Relaxed structures: Ga6N2As3Sb

In Ga6N2As3Sb, every Ga atom was replaced by Al or In. Each began in the structure of Ga6N2As3Sb, and the atoms and the lattice relaxed within its symmetry.

Ga6N2As3Sb (P3m1), unstable to distortion according to a learned potential, relaxed in LAK (VASP) (doubtful: the result may have an error that comes from the set-up or the analysis):
{"group": "P3m1", "cell": {"a": 3.86, "c": 19.236}, "sites": [["As", "1b", "1/3", "2/3", 0.4481], ["As", "1b", "1/3", "2/3", 0.8016], ["As", "1c", "2/3", "1/3", 0.6247], ["Ga", "1b", "1/3", "2/3", 0.3189], ["Ga", "1b", "1/3", "2/3", 0.6726], ["Ga", "1b", "1/3", "2/3", 0.9794], ["Ga", "1c", "2/3", "1/3", 0.1899], ["Ga", "1c", "2/3", "1/3", 0.4959], ["Ga", "1c", "2/3", "1/3", 0.8515], ["N", "1c", "2/3", "1/3", 0.2912], ["N", "1c", "2/3", "1/3", 0.9548], ["Sb", "1b", "1/3", "2/3", 0.1214]]}

Ga6N2As3Sb (P3m1), unstable to distortion according to a learned potential, relaxed in PBEsol+D3 (SIESTA) (doubtful: the result may have an error that comes from the set-up or the analysis):
{"group": "P3m1", "cell": {"a": 3.783, "c": 18.996}, "sites": [["As", "1b", "1/3", "2/3", 0.4464], ["As", "1b", "1/3", "2/3", 0.8017], ["As", "1c", "2/3", "1/3", 0.6241], ["Ga", "1b", "1/3", "2/3", 0.3167], ["Ga", "1b", "1/3", "2/3", 0.6737], ["Ga", "1b", "1/3", "2/3", 0.9791], ["Ga", "1c", "2/3", "1/3", 0.1905], ["Ga", "1c", "2/3", "1/3", 0.4955], ["Ga", "1c", "2/3", "1/3", 0.8531], ["N", "1c", "2/3", "1/3", 0.2923], ["N", "1c", "2/3", "1/3", 0.9567], ["Sb", "1b", "1/3", "2/3", 0.1202]]}

Al6N2As3Sb (P3m1), unstable to distortion according to a learned potential, relaxed in LAK (VASP) (doubtful: the result may have an error that comes from the set-up or the analysis):
{"group": "P3m1", "cell": {"a": 3.798, "c": 18.94}, "sites": [["Al", "1b", "1/3", "2/3", 0.3142], ["Al", "1b", "1/3", "2/3", 0.6744], ["Al", "1b", "1/3", "2/3", 0.9766], ["Al", "1c", "2/3", "1/3", 0.1927], ["Al", "1c", "2/3", "1/3", 0.4939], ["Al", "1c", "2/3", "1/3", 0.8567], ["As", "1b", "1/3", "2/3", 0.4444], ["As", "1b", "1/3", "2/3", 0.805], ["As", "1c", "2/3", "1/3", 0.6246], ["N", "1c", "2/3", "1/3", 0.2909], ["N", "1c", "2/3", "1/3", 0.9563], ["Sb", "1b", "1/3", "2/3", 0.1203]]}

Al6N2As3Sb (P3m1), unstable to distortion according to a learned potential, relaxed in PBEsol+D3 (SIESTA) (doubtful: the result may have an error that comes from the set-up or the analysis):
{"group": "P3m1", "cell": {"a": 3.745, "c": 18.843}, "sites": [["Al", "1b", "1/3", "2/3", 0.3134], ["Al", "1b", "1/3", "2/3", 0.6751], ["Al", "1b", "1/3", "2/3", 0.977], ["Al", "1c", "2/3", "1/3", 0.1918], ["Al", "1c", "2/3", "1/3", 0.4941], ["Al", "1c", "2/3", "1/3", 0.8577], ["As", "1b", "1/3", "2/3", 0.4431], ["As", "1b", "1/3", "2/3", 0.8049], ["As", "1c", "2/3", "1/3", 0.6239], ["N", "1c", "2/3", "1/3", 0.2914], ["N", "1c", "2/3", "1/3", 0.9585], ["Sb", "1b", "1/3", "2/3", 0.119]]}

In6N2As3Sb (P3m1), relaxed in PBEsol+D3 (SIESTA) (doubtful: the result may have an error that comes from the set-up or the analysis):
{"group": "P3m1", "cell": {"a": 4.066, "c": 20.53}, "sites": [["As", "1b", "1/3", "2/3", 0.4462], ["As", "1b", "1/3", "2/3", 0.8007], ["As", "1c", "2/3", "1/3", 0.6234], ["In", "1b", "1/3", "2/3", 0.3177], ["In", "1b", "1/3", "2/3", 0.6735], ["In", "1b", "1/3", "2/3", 0.9802], ["In", "1c", "2/3", "1/3", 0.1887], ["In", "1c", "2/3", "1/3", 0.496], ["In", "1c", "2/3", "1/3", 0.8519], ["N", "1c", "2/3", "1/3", 0.2937], ["N", "1c", "2/3", "1/3", 0.9585], ["Sb", "1b", "1/3", "2/3", 0.1194]]}

Al6N2As3Sb (P3m1), held on the lattice of Ga6N2As3Sb, relaxed in LDA (Quantum ESPRESSO) (doubtful: the result may have an error that comes from the set-up or the analysis):
{"group": "P3m1", "cell": {"a": 3.74, "c": 18.805}, "sites": [["Al", "1b", "1/3", "2/3", 0.3136], ["Al", "1b", "1/3", "2/3", 0.675], ["Al", "1b", "1/3", "2/3", 0.9771], ["Al", "1c", "2/3", "1/3", 0.192], ["Al", "1c", "2/3", "1/3", 0.4941], ["Al", "1c", "2/3", "1/3", 0.8576], ["As", "1b", "1/3", "2/3", 0.4435], ["As", "1b", "1/3", "2/3", 0.805], ["As", "1c", "2/3", "1/3", 0.6242], ["N", "1c", "2/3", "1/3", 0.2907], ["N", "1c", "2/3", "1/3", 0.9576], ["Sb", "1b", "1/3", "2/3", 0.1196]]}

Al6N2As3Sb (P3m1), held on the lattice of Ga6N2As3Sb, relaxed in LAK (VASP) (doubtful: the result may have an error that comes from the set-up or the analysis):
{"group": "P3m1", "cell": {"a": 3.861, "c": 19.232}, "sites": [["Al", "1b", "1/3", "2/3", 0.315], ["Al", "1b", "1/3", "2/3", 0.674], ["Al", "1b", "1/3", "2/3", 0.9768], ["Al", "1c", "2/3", "1/3", 0.1928], ["Al", "1c", "2/3", "1/3", 0.494], ["Al", "1c", "2/3", "1/3", 0.8559], ["As", "1b", "1/3", "2/3", 0.4452], ["As", "1b", "1/3", "2/3", 0.8049], ["As", "1c", "2/3", "1/3", 0.625], ["N", "1c", "2/3", "1/3", 0.2902], ["N", "1c", "2/3", "1/3", 0.9548], ["Sb", "1b", "1/3", "2/3", 0.1214]]}

Al6N2As3Sb (P3m1), held on the lattice of Ga6N2As3Sb, relaxed in PBEsol+D3 (SIESTA) (doubtful: the result may have an error that comes from the set-up or the analysis):
{"group": "P3m1", "cell": {"a": 3.783, "c": 18.997}, "sites": [["Al", "1b", "1/3", "2/3", 0.3137], ["Al", "1b", "1/3", "2/3", 0.6749], ["Al", "1b", "1/3", "2/3", 0.9771], ["Al", "1c", "2/3", "1/3", 0.1917], ["Al", "1c", "2/3", "1/3", 0.4942], ["Al", "1c", "2/3", "1/3", 0.8573], ["As", "1b", "1/3", "2/3", 0.4436], ["As", "1b", "1/3", "2/3", 0.805], ["As", "1c", "2/3", "1/3", 0.6242], ["N", "1c", "2/3", "1/3", 0.291], ["N", "1c", "2/3", "1/3", 0.9578], ["Sb", "1b", "1/3", "2/3", 0.1195]]}
